Orthorhombic Au4Ga4Se6TeS from first principles

Au4Ga4Se6TeS was derived from In2Ga2Se3Te (Fmm2; itself made from InGaSe2 by substitution) by replacing 50% of the Te by S in an ordered pattern, then replacing In by Au.

Method
We optimised the atoms and lattice with plane-wave PBE in GPAW, keeping the symmetry. For comparison we relaxed it with the machine-learned potential PET-MAD-S 1.6.

Computing times, on virtual CPUs of a shared server
Method | k-points | One run
PBE (GPAW) | 5×4×4 | 4.4 min on 8 CPUs
PET-MAD-S 1.6 | n/a | under 1 s on 1 CPU
One run is the wall time to compute the 16-atom cell from scratch, at fixed geometry with those k-points, plus any analysis of its bands, orbitals and charges, which differs between methods.

An atom moved by 3.4 Å as the cell relaxed, so its bonds may not be those that it was built with. The cell's proportions changed by 48% as it relaxed. A machine-learned potential finds that this structure, once disturbed, distorts and gains at least 26 meV per atom. Spin-orbit coupling is left out of the properties listed below, though the crystal holds Te. The formation energy's elemental references include the S8 molecule. In PBE, the conduction edge lies off the points of symmetry and was only roughly located, which at times puts the electron mass 10% or more off.

Structure
The crystal is orthorhombic (Amm2). Its primitive cell in fractional coordinates:
a, b, c = 6.313, 10.203, 10.203 Å; α, β, γ = 111.79°, 90°, 90°
Ga 0.7969 0.9468 0.0532
Ga 0.2567 0.6491 0.3509
Ga 0.2031 0.9468 0.0532
Ga 0.7433 0.6491 0.3509
Se 0.5 0.1393 0.8607
Se 0 0.7538 0.2462
Se 0.5 0.4875 0.1778
Se 0 0.7308 0.7571
Se 0.5 0.8222 0.5125
Se 0 0.2429 0.2692
Au 0.2741 0.2123 0.0888
Au 0.7259 0.9112 0.7877
Au 0.7259 0.2123 0.0888
Au 0.2741 0.9112 0.7877
S 0.5 0.8685 0.1315
Te 0 0.5162 0.4838

Properties
Property | Method and value
Band gap (eV) | PBE gives 0.63
Formation energy (eV/atom) | PBE gives −0.218, PET-MAD-S 1.6 gives −0.212
Volume per atom (Å³) | PBE gives 38.14, PET-MAD-S 1.6 gives 36.19
Harmonic-mean electron mass (m_e) | PBE gives 0.503

In PBE the gap is direct; the valence edge is mainly Se p and Au d.

Stability
At 0 K, PET-MAD-S 1.6 finds it unstable, with imaginary vibration at the zone centre (down to 34i cm⁻¹).